Relaxed structures: FePb2TaO6

The Fe and Ta atoms of FePb2TaO6 were arranged in different patterns on the sites that they share. All patterns used one cell of 20 atoms with 4 of these sites, and the atoms and the lattice relaxed.

FePb2TaO6 (C2/m), spin-polarized, relaxed in PBEsol (GPAW):
{"group": "C2/m", "cell": {"a": 9.744, "b": 5.638, "c": 5.684, "beta": 125.65}, "sites": [["Fe", "2c", 0, 0, 0.5], ["O", "4i", 0.2477, 0.5, 0.3055], ["O", "8j", 0.0325, 0.2518, 0.7859], ["Pb", "4i", 0.25, 0, 0.2412], ["Ta", "2b", 0, 0.5, 0]]}
